Monoclinic Sn3Bi2Se3Te3 from first principles

This crystal was derived from Sn3Sb2Se3Te3 (C2/m; itself made from Ge3Sb2Te6 by substitution) by replacing Sb by Bi.

We optimised the atoms and lattice with plane-wave r2SCAN in VASP, keeping the symmetry. For comparison we relaxed it with PBEsol (VASP) and the machine-learned potential MACE-MPA-0.

Computing times, on virtual CPUs of a shared Intel Xeon server
Method | k-points | One run
r2SCAN (VASP) | 6×6×4 | not given
r2SCAN (GPAW) | 6×6×4 | 8.1 min on 8 CPUs
PBEsol (VASP) | 6×6×4 | not given
OFR2 (VASP) | 6×6×4 | not given
HSE06 (VASP) | 3×3×2 | not given
MACE-MPA-0 | n/a | under 1 s on 1 CPU
One run is the wall time to compute the 11-atom cell from scratch, at fixed geometry with those k-points, plus any analysis of its bands, orbitals and charges, which differs between methods.

A machine-learned potential finds that this structure, once disturbed, distorts and gains at least 6 meV per atom. The density of states is a broadened average over interpolated bands, and can be 20% or more from the value at the Fermi level itself.

The crystal is monoclinic (C2/m). Its primitive cell in JSON:
{"lattice_angstrom": [[6.9238, -3.0501, -0.0813], [6.9238, 3.0501, -0.0813], [-2.7959, 0.0, 8.171]], "species": ["Se", "Se", "Se", "Sn", "Sn", "Sn", "Bi", "Bi", "Te", "Te", "Te"], "fractional": [[0.5, 0.5, 0.5], [0.1745, 0.1745, 0.8249], [0.8255, 0.8255, 0.1751], [0.6725, 0.6725, 0.3348], [0.0, 0.0, 0.5], [0.3275, 0.3275, 0.6652], [0.3362, 0.3362, 0.1639], [0.6638, 0.6638, 0.8361], [0.1613, 0.1613, 0.3202], [0.5, 0.5, 0.0], [0.8387, 0.8387, 0.6798]]}

Property | r2SCAN | PBEsol | MACE-MPA-0
Formation energy (eV/atom) | −0.265 | −0.267 | −0.298
Volume per atom (Å³) | 31.25 | 30.14 | 31.67
Density of states within 0.4 eV of E_F (states/eV per atom) | 0.27 | 0.31 | n/a

It has no band gap in r2SCAN.

At 0 K, MACE-MPA-0 finds it unstable, with imaginary vibration at the zone centre (down to 45i cm⁻¹).